Hexagonal BaNi9P5 from first principles

The starting structure is Materials Project mp-3202.

VASP relaxed the atoms and the lattice in PBE, with PBE PAW potentials (P, Ni_pv, Ba_sv_GW), a 520 eV cutoff, Gaussian smearing of 0.1 eV and 5×5×3 k-points along the computed cell's own vectors. The spins are collinear and spin–orbit coupling is left out, so no moment has an orbital part. An atom's moment is the part within a sphere round it, so the atoms' moments needn't add up to the cell's.

Computing times, on virtual CPUs of a shared Intel Xeon server
Method | k-points | Work | Runs | Total CPU time
PBE (VASP) | 5×5×3 | 1 cell of 30 atoms, relaxed | 3 | 2.9 h
A total includes any relaxation, mostly from another method's geometry, and further runs for band edges, spin states, other properties or references, whose cells and meshes can differ.

The PBE formation energy is against the pure elements, each relaxed by the same method, and has no fitted corrections. In a test on known compounds, such values lay typically 0.05 eV per atom from measured enthalpies, and over 0.18 in one case of ten. It doesn't show whether the crystal is stable against other compounds.

The crystal is hexagonal (P63/mmc). Its 30-atom cell in fractional coordinates:
a, b, c = 6.511, 6.511, 10.878 Å; α, β, γ = 90°, 90°, 120°
P 0.3513 0.1756 0.25
P 0.1756 0.3513 0.75
P 0.8244 0.6487 0.25
P 0.6487 0.8244 0.75
P 0.6667 0.3333 0.9384
P 0.3333 0.6667 0.4384
P 0.3333 0.6667 0.0616
P 0.6667 0.3333 0.5616
P 0.1756 0.8244 0.75
P 0.8244 0.1756 0.25
Ni 0.9284 0.4642 0.3927
Ni 0.4642 0.5358 0.6073
Ni 0.0716 0.5358 0.6073
Ni 0.5358 0.4642 0.1073
Ni 0.4061 0.203 0.75
Ni 0.203 0.4061 0.25
Ni 0.203 0.797 0.25
Ni 0.797 0.203 0.75
Ni 0.797 0.5939 0.75
Ni 0.5939 0.797 0.25
Ni 0.9284 0.4642 0.1073
Ni 0.4642 0.9284 0.8927
Ni 0.4642 0.5358 0.8927
Ni 0.5358 0.4642 0.3927
Ni 0.5358 0.0716 0.3927
Ni 0.0716 0.5358 0.8927
Ni 0.4642 0.9284 0.6073
Ni 0.5358 0.0716 0.1073
Ba 0 0 0
Ba 0 0 0.5

Spin moments in μB, in the same order of atoms:
PBE: 0.00 0.00 0.00 0.00 0.00 0.00 0.00 0.00 0.00 0.00 0.00 0.00 0.00 0.00 0.00 0.00 0.00 0.00 0.00 0.00 0.00 0.00 0.00 0.00 0.00 0.00 0.00 0.00 0.00 0.00

Property | Method and value
Net spin moment of the 30-atom cell | PBE gives 0.00 μB
Formation energy | PBE gives −0.681 eV/atom
Volume | PBE gives 13.31 Å³ per atom

In PBE the state given has no atom with a moment of 0.1 μB or more, and no gap or one of under 0.1 eV. Its spins started with sizes of 1.5 μB on Ni. The crystal was relaxed from a start with parallel spins. No antiparallel start was tried, and one might keep its moments. The relaxation kept the symmetry of the atoms and their starting spins. Any distortions of under 0.02 Å were then averaged out.

The measured lattice constant a is 6.5359 Å (Badding et al., 1990), while PBE gives 6.511 Å. The measured lattice constant c is 10.854 Å (Badding et al., 1990), while PBE gives 10.878 Å.